Relaxed structures: PbS

The amount of Se in PbS was varied, by putting it in place of one S atom in cells of 54, 32 and 16 atoms. In each cell the atoms and the lattice relaxed.

PbS (Fm-3m), relaxed in r2SCAN+SOC (our DFT code):
{"group": "Fm-3m", "cell": {"a": 5.963}, "sites": [["Pb", "4a", 0, 0, 0], ["S", "4b", 0, 0, 0.5]]}

Se substituting for S in PbS (Fm-3m), 3.7% Se, relaxed in HSE06 (our DFT code):
{"group": "Fm-3m", "cell": {"a": 17.928}, "sites": [["Pb", "4b", 0, 0, 0.5], ["Pb", "24e", 0, 0, 0.1696], ["Pb", "32f", 0.1667, 0.1667, 0.1667], ["Pb", "48i", 0, 0.1668, 0.3332], ["S", "24e", 0, 0, 0.3342], ["S", "32f", 0.1667, 0.1667, 0.3333], ["S", "48h", 0, 0.1669, 0.1669], ["Se", "4a", 0, 0, 0]]}

Se substituting for S in PbS (Fm-3m), 3.7% Se, relaxed in PBEsol (our DFT code):
{"group": "Fm-3m", "cell": {"a": 17.728}, "sites": [["Pb", "4a", 0, 0, 0], ["Pb", "24e", 0, 0, 0.3304], ["Pb", "32f", 0.1667, 0.1667, 0.3333], ["Pb", "48h", 0, 0.1668, 0.1668], ["S", "24e", 0, 0, 0.1656], ["S", "32f", 0.1667, 0.1667, 0.1667], ["S", "48i", 0, 0.1669, 0.3331], ["Se", "4b", 0, 0, 0.5]]}

Se substituting for S in PbS (Fm-3m), 3.7% Se, relaxed in r2SCAN (our DFT code):
{"group": "Fm-3m", "cell": {"a": 17.945}, "sites": [["Pb", "4a", 0, 0, 0], ["Pb", "24e", 0, 0, 0.3304], ["Pb", "32f", 0.1667, 0.1667, 0.3333], ["Pb", "48h", 0, 0.1668, 0.1668], ["S", "24e", 0, 0, 0.1657], ["S", "32f", 0.1667, 0.1667, 0.1667], ["S", "48i", 0, 0.1669, 0.3331], ["Se", "4b", 0, 0, 0.5]]}

Se substituting for S in PbS (Fm-3m), 3.7% Se, relaxed in r2SCAN+SOC (our DFT code):
{"group": "Fm-3m", "cell": {"a": 17.911}, "sites": [["Pb", "4b", 0, 0, 0.5], ["Pb", "24e", 0, 0, 0.1696], ["Pb", "32f", 0.1667, 0.1667, 0.1667], ["Pb", "48i", 0, 0.1668, 0.3332], ["S", "24e", 0, 0, 0.3343], ["S", "32f", 0.1667, 0.1667, 0.3333], ["S", "48h", 0, 0.1669, 0.1669], ["Se", "4a", 0, 0, 0]]}

Se substituting for S in PbS (Fm-3m), 3.7% Se, relaxed in LDA (CP2K):
{"group": "Fm-3m", "cell": {"a": 17.413}, "sites": [["Pb", "4a", 0, 0, 0], ["Pb", "24e", 0, 0, 0.3304], ["Pb", "32f", 0.1667, 0.1667, 0.3333], ["Pb", "48h", 0, 0.1668, 0.1668], ["S", "24e", 0, 0, 0.1655], ["S", "32f", 0.1667, 0.1667, 0.1667], ["S", "48i", 0, 0.1668, 0.3332], ["Se", "4b", 0, 0, 0.5]]}

Se substituting for S in PbS (Fm-3m), 6.25% Se, relaxed in HSE06 (our DFT code):
{"group": "Im-3m", "cell": {"a": 11.974}, "sites": [["Pb", "8c", 0.25, 0.25, 0.25], ["Pb", "12d", 0, 0.25, 0.5], ["Pb", "12e", 0, 0, 0.2537], ["S", "6b", 0, 0, 0.5], ["S", "24h", 0, 0.2503, 0.2503], ["Se", "2a", 0, 0, 0]]}

Se substituting for S in PbS (Fm-3m), 6.25% Se, relaxed in PBEsol (our DFT code):
{"group": "Im-3m", "cell": {"a": 11.844}, "sites": [["Pb", "8c", 0.25, 0.25, 0.25], ["Pb", "12d", 0, 0.25, 0.5], ["Pb", "12e", 0, 0, 0.2537], ["S", "6b", 0, 0, 0.5], ["S", "24h", 0, 0.2502, 0.2502], ["Se", "2a", 0, 0, 0]]}

Se substituting for S in PbS (Fm-3m), 6.25% Se, relaxed in r2SCAN (our DFT code):
{"group": "Im-3m", "cell": {"a": 11.985}, "sites": [["Pb", "8c", 0.25, 0.25, 0.25], ["Pb", "12d", 0, 0.25, 0.5], ["Pb", "12e", 0, 0, 0.2537], ["S", "6b", 0, 0, 0.5], ["S", "24h", 0, 0.2503, 0.2503], ["Se", "2a", 0, 0, 0]]}

Se substituting for S in PbS (Fm-3m), 6.25% Se, relaxed in r2SCAN+SOC (our DFT code):
{"group": "Im-3m", "cell": {"a": 11.964}, "sites": [["Pb", "8c", 0.25, 0.25, 0.25], ["Pb", "12d", 0, 0.25, 0.5], ["Pb", "12e", 0, 0, 0.2537], ["S", "6b", 0, 0, 0.5], ["S", "24h", 0, 0.2503, 0.2503], ["Se", "2a", 0, 0, 0]]}

Se substituting for S in PbS (Fm-3m), 6.25% Se, relaxed in LDA (CP2K):
{"group": "Im-3m", "cell": {"a": 11.618}, "sites": [["Pb", "8c", 0.25, 0.25, 0.25], ["Pb", "12d", 0, 0.25, 0.5], ["Pb", "12e", 0, 0, 0.2537], ["S", "6b", 0, 0, 0.5], ["S", "24h", 0, 0.2502, 0.2502], ["Se", "2a", 0, 0, 0]]}

Se substituting for S in PbS (Fm-3m), 12.5% Se, relaxed in HSE06 (our DFT code) (doubtful):
{"group": "Fm-3m", "cell": {"a": 11.989}, "sites": [["Pb", "8c", 0.25, 0.25, 0.25], ["Pb", "24e", 0, 0, 0.247], ["S", "4a", 0, 0, 0], ["S", "24d", 0, 0.25, 0.25], ["Se", "4b", 0, 0, 0.5]]}

Se substituting for S in PbS (Fm-3m), 12.5% Se, relaxed in PBEsol (our DFT code):
{"group": "Fm-3m", "cell": {"a": 11.857}, "sites": [["Pb", "8c", 0.25, 0.25, 0.25], ["Pb", "24e", 0, 0, 0.2468], ["S", "4a", 0, 0, 0], ["S", "24d", 0, 0.25, 0.25], ["Se", "4b", 0, 0, 0.5]]}

Se substituting for S in PbS (Fm-3m), 12.5% Se, relaxed in r2SCAN (our DFT code):
{"group": "Fm-3m", "cell": {"a": 12.001}, "sites": [["Pb", "8c", 0.25, 0.25, 0.25], ["Pb", "24e", 0, 0, 0.247], ["S", "4a", 0, 0, 0], ["S", "24d", 0, 0.25, 0.25], ["Se", "4b", 0, 0, 0.5]]}

Se substituting for S in PbS (Fm-3m), 12.5% Se, relaxed in WC (Quantum ESPRESSO):
{"group": "Fm-3m", "cell": {"a": 11.854}, "sites": [["Pb", "8c", 0.25, 0.25, 0.25], ["Pb", "24e", 0, 0, 0.2468], ["S", "4a", 0, 0, 0], ["S", "24d", 0, 0.25, 0.25], ["Se", "4b", 0, 0, 0.5]]}

Se substituting for S in PbS (Fm-3m), 12.5% Se, relaxed in r2SCAN+SOC (our DFT code):
{"group": "Fm-3m", "cell": {"a": 11.977}, "sites": [["Pb", "8c", 0.25, 0.25, 0.25], ["Pb", "24e", 0, 0, 0.2469], ["S", "4a", 0, 0, 0], ["S", "24d", 0, 0.25, 0.25], ["Se", "4b", 0, 0, 0.5]]}

Se substituting for S in PbS (Fm-3m), 12.5% Se, relaxed in LDA (CP2K):
{"group": "Fm-3m", "cell": {"a": 11.662}, "sites": [["Pb", "8c", 0.25, 0.25, 0.25], ["Pb", "24e", 0, 0, 0.2469], ["S", "4a", 0, 0, 0], ["S", "24d", 0, 0.25, 0.25], ["Se", "4b", 0, 0, 0.5]]}
